Relaxed structures: WMo2S5Te

One point defect at a time was put into a sheet of WMo2S5Te: S vacancy (site 2 of 5); S vacancy (site 5 of 5). The perfect cell has 27 atoms. Its lattice was held, and the atoms relaxed.

A sheet of WMo2S5Te, relaxed in HSE06:
27
Lattice="7.2393 6.3053 0 -9.0678 3.1527 0 0 0 16.5828" pbc="T T F"
S -1.196 1.404 6.545
S -4.246 2.45 6.532
S -1.805 4.557 6.545
S -4.856 5.602 6.532
S 3.602 5.602 6.532
S -2.415 7.709 6.545
S -7.257 3.503 6.638
S 1.201 3.503 6.638
S 0.592 6.655 6.638
Mo -6.005 2.11 8.124
W -0.645 3.146 8.113
Mo -3.639 4.202 8.056
Mo 4.819 4.202 8.056
Mo -6.614 5.262 8.124
Mo 1.844 5.262 8.124
W -1.255 6.298 8.113
W 7.204 6.298 8.113
Mo 4.21 7.355 8.056
S -1.267 1.39 9.623
S -4.179 2.463 9.606
S -1.876 4.543 9.623
S -4.789 5.615 9.606
S 3.67 5.615 9.606
S -2.486 7.696 9.623
Te -7.252 3.504 10.056
Te 1.206 3.504 10.056
Te 0.596 6.656 10.056

A sheet of WMo2S5Te, relaxed in PBEsol:
27
Lattice="7.2081 6.2813 0 -9.0299 3.1421 0 0 0 16.5828" pbc="T T F"
S -1.189 1.399 6.536
S -4.229 2.441 6.522
S -1.796 4.54 6.536
S -4.836 5.582 6.522
S 3.587 5.581 6.522
S -2.404 7.682 6.536
S -7.228 3.491 6.625
S 1.195 3.49 6.625
S 0.588 6.631 6.625
Mo -5.981 2.102 8.119
W -0.642 3.134 8.113
Mo -3.624 4.187 8.057
Mo 4.798 4.186 8.057
Mo -6.589 5.243 8.119
Mo 1.834 5.242 8.119
W -1.249 6.276 8.113
W 7.174 6.275 8.113
Mo 4.191 7.327 8.057
S -1.258 1.386 9.634
S -4.165 2.453 9.617
S -1.866 4.527 9.634
S -4.772 5.595 9.617
S 3.651 5.594 9.617
S -2.473 7.668 9.634
Te -7.222 3.492 10.07
Te 1.201 3.491 10.07
Te 0.593 6.632 10.07

A sheet of WMo2S5Te, relaxed in r2SCAN:
27
Lattice="7.3118 6.3656 0 -9.1576 3.1817 0 0 0 16.5828" pbc="T T F"
S -1.202 1.418 6.541
S -4.288 2.472 6.524
S -1.818 4.601 6.541
S -4.904 5.655 6.524
S 3.639 5.656 6.524
S -2.433 7.783 6.541
S -7.333 3.534 6.639
S 1.209 3.535 6.639
S 0.594 6.718 6.639
Mo -6.063 2.129 8.125
W -0.653 3.175 8.112
Mo -3.674 4.242 8.053
Mo 4.869 4.243 8.053
Mo -6.679 5.312 8.125
Mo 1.864 5.312 8.125
W -1.268 6.358 8.112
W 7.274 6.358 8.112
Mo 4.254 7.425 8.053
S -1.276 1.404 9.622
S -4.219 2.486 9.609
S -1.891 4.586 9.622
S -4.835 5.668 9.609
S 3.708 5.669 9.609
S -2.507 7.769 9.622
Te -7.329 3.535 10.067
Te 1.214 3.536 10.067
Te 0.598 6.718 10.067

A neutral S vacancy (site 2 of 5) in a sheet of WMo2S5Te, 27-atom cell, relaxed in HSE06:
26
Lattice="7.2393 6.3053 0 -9.0678 3.1527 0 0 0 16.5828" pbc="T T F"
S -4.194 2.487 6.532
S -4.794 5.587 6.532
S 3.601 5.602 6.55
S -1.212 1.467 6.556
S -7.263 3.502 6.605
S 1.137 3.527 6.64
S 0.542 6.609 6.64
S -2.407 7.645 6.556
Mo -3.027 1.075 8.061
Mo -6.007 2.114 8.099
Mo -3.576 4.214 8.075
Mo -6.614 5.257 8.099
Mo 1.815 5.257 8.125
W 7.203 6.298 8.092
Mo -4.237 7.332 8.061
W -0.672 3.186 8.15
W -1.265 6.251 8.15
S -1.252 1.403 9.625
S -4.188 2.493 9.601
S -4.786 5.584 9.601
S 3.666 5.615 9.592
S -2.467 7.689 9.625
S -1.874 4.543 9.668
Te -7.252 3.504 10.018
Te 1.196 3.492 10.056
Te 0.583 6.663 10.056

A neutral S vacancy (site 2 of 5) in a sheet of WMo2S5Te, 27-atom cell, relaxed in PBEsol:
26
Lattice="7.2081 6.2813 0 -9.0299 3.1421 0 0 0 16.5828" pbc="T T F"
S -1.204 1.462 6.548
S -4.18 2.479 6.522
S -4.776 5.565 6.522
S 3.585 5.581 6.538
S -2.394 7.618 6.548
S -7.233 3.489 6.595
S 1.131 3.511 6.627
S 0.537 6.587 6.627
Mo -3.013 1.073 8.06
Mo -5.981 2.103 8.093
Mo -3.565 4.199 8.075
Mo -6.588 5.242 8.093
Mo 1.804 5.236 8.117
W 7.169 6.274 8.092
Mo -4.218 7.305 8.06
W -0.665 3.17 8.152
W -1.258 6.234 8.152
S -1.244 1.396 9.636
S -4.174 2.483 9.612
S -4.77 5.564 9.612
S 3.648 5.593 9.598
S -2.456 7.664 9.636
S -1.863 4.528 9.675
Te -7.223 3.491 10.033
Te 1.193 3.481 10.071
Te 0.582 6.638 10.071

A neutral S vacancy (site 2 of 5) in a sheet of WMo2S5Te, 27-atom cell, relaxed in r2SCAN:
26
Lattice="7.3118 6.3656 0 -9.1576 3.1817 0 0 0 16.5828" pbc="T T F"
S -4.236 2.511 6.523
S -4.84 5.639 6.523
S 3.637 5.655 6.539
S -1.218 1.482 6.554
S -7.339 3.533 6.608
S 1.143 3.56 6.642
S 0.542 6.67 6.642
S -2.424 7.718 6.554
Mo -3.055 1.085 8.056
Mo -6.065 2.133 8.099
Mo -3.612 4.254 8.071
Mo -6.678 5.308 8.099
Mo 1.834 5.307 8.125
W 7.273 6.358 8.093
Mo -4.276 7.401 8.056
W -0.677 3.213 8.151
W -1.277 6.313 8.151
S -1.262 1.416 9.625
S -4.227 2.513 9.604
S -4.832 5.64 9.604
S 3.705 5.668 9.593
S -2.49 7.763 9.625
S -1.89 4.587 9.662
Te -7.328 3.535 10.029
Te 1.205 3.526 10.068
Te 0.586 6.725 10.068

A neutral S vacancy (site 5 of 5) in a sheet of WMo2S5Te, 27-atom cell, relaxed in HSE06:
26
Lattice="7.2393 6.3053 0 -9.0678 3.1527 0 0 0 16.5828" pbc="T T F"
S -4.217 2.462 6.525
S -1.828 4.53 6.547
S -4.849 5.604 6.506
S 3.634 5.601 6.525
S -2.446 7.726 6.547
S -1.182 1.407 6.584
S -7.263 3.536 6.641
S 1.209 3.47 6.641
S 0.581 6.653 6.65
Mo -3.679 4.221 8.028
Mo 4.789 4.17 8.028
Mo -3.022 1.051 8.073
Mo -5.998 2.135 8.112
W -0.647 3.147 8.143
Mo 1.86 5.241 8.112
Mo -6.547 5.275 8.097
W -1.299 6.29 8.106
W 7.202 6.297 8.143
S -4.195 2.499 9.601
S -1.943 4.568 9.623
S 3.668 5.576 9.601
S -2.538 7.648 9.623
S -1.266 1.39 9.655
Te 0.587 6.655 10.023
Te -7.183 3.535 10.057
Te 1.282 3.5 10.057

A neutral S vacancy (site 5 of 5) in a sheet of WMo2S5Te, 27-atom cell, relaxed in PBEsol:
26
Lattice="7.2081 6.2813 0 -9.0299 3.1421 0 0 0 16.5828" pbc="T T F"
S -4.202 2.451 6.514
S -1.818 4.513 6.538
S -4.829 5.583 6.496
S 3.615 5.582 6.514
S -2.433 7.699 6.538
S -1.174 1.402 6.576
S -7.233 3.525 6.63
S 1.203 3.456 6.63
S 0.577 6.629 6.642
Mo -3.662 4.202 8.028
Mo 4.769 4.159 8.028
Mo -5.974 2.129 8.109
W -0.642 3.14 8.143
Mo 1.85 5.22 8.109
Mo -6.523 5.256 8.098
W -1.294 6.267 8.106
W 7.176 6.269 8.143
Mo 4.196 7.328 8.072
S -4.178 2.488 9.612
S -1.932 4.55 9.632
S 3.651 5.557 9.612
S -2.526 7.623 9.632
S -1.258 1.386 9.66
Te 0.583 6.63 10.039
Te -7.157 3.521 10.073
Te 1.272 3.488 10.073

A neutral S vacancy (site 5 of 5) in a sheet of WMo2S5Te, 27-atom cell, relaxed in r2SCAN:
26
Lattice="7.3118 6.3656 0 -9.1576 3.1817 0 0 0 16.5828" pbc="T T F"
S -4.261 2.483 6.515
S -1.838 4.575 6.542
S -4.896 5.656 6.501
S 3.668 5.656 6.515
S -2.461 7.799 6.542
S -1.188 1.421 6.581
S 1.216 3.504 6.642
S -7.339 3.566 6.642
S 0.582 6.715 6.655
Mo 4.84 4.214 8.025
Mo -3.711 4.258 8.025
Mo -3.051 1.061 8.07
Mo -6.057 2.156 8.115
W -0.654 3.178 8.142
Mo -6.612 5.324 8.099
Mo 1.88 5.29 8.115
W -1.314 6.349 8.107
W 7.274 6.356 8.142
S -4.235 2.523 9.603
S -1.96 4.61 9.622
S 3.707 5.629 9.603
S -2.561 7.721 9.622
S -1.275 1.404 9.653
Te 0.589 6.717 10.035
Te 1.291 3.532 10.068
Te -7.259 3.568 10.068
